Relaxed structures: Ti3SnS8

Sheets with different numbers of (0001) layers were taken from layered Ti3SnS8, stacked as in the bulk. Each sheet stands free in vacuum, and its atoms and in-plane lattice relaxed.

Ti3SnS8 (P-3m1), relaxed in optB88-vdW (CP2K):
{"group": "P-3m1", "cell": {"a": 7.057, "c": 5.713}, "sites": [["S", "2d", "1/3", "2/3", 0.2425], ["S", "6i", 0.1756, 0.3511, 0.7477], ["Sn", "1a", 0, 0, 0], ["Ti", "3e", 0, 0.5, 0]]}

A sheet of Ti3SnS8 (P-3m1), 1 layer, relaxed in optB88-vdW (CP2K):
12
Lattice="7.0258 0 0 -3.5129 6.0845 0 0 0 15.876" pbc="T T F"
S 5.269 0.909 6.487
S 1.756 1.014 6.549
S 0.091 4.109 6.487
S 3.422 4.109 6.487
Ti 0 0 7.938
Ti 3.513 0 7.938
Sn -1.756 3.042 7.938
Ti 1.756 3.042 7.938
S 1.756 5.07 9.327
S 0.091 1.976 9.389
S 3.422 1.976 9.389
S -1.756 5.176 9.389

A sheet of Ti3SnS8 (P-3m1), 2 layers, relaxed in optB88-vdW (CP2K):
24
Lattice="7.0328 0 0 -3.5164 6.0906 0 0 0 21.4328" pbc="T T F"
S 5.275 0.875 6.369
S 0.121 4.13 6.369
S 3.395 4.13 6.369
S 1.758 1.015 6.464
Sn -1.758 3.045 7.712
Ti 0.011 0.007 7.867
Ti 3.505 0.007 7.867
Ti 1.758 3.032 7.867
S 1.758 5.075 9.245
S 0.064 1.993 9.268
S 3.453 1.993 9.268
S -1.758 5.149 9.268
S 5.275 0.941 12.165
S 1.758 1.015 12.188
S 0.064 4.097 12.165
S 3.453 4.097 12.165
Ti 1.758 3.059 13.566
Ti 0.011 6.084 13.566
Ti 3.505 6.084 13.566
Sn -1.758 3.045 13.721
S 1.758 5.075 14.968
S 0.121 1.96 15.063
S 3.395 1.96 15.063
S -1.758 5.216 15.063
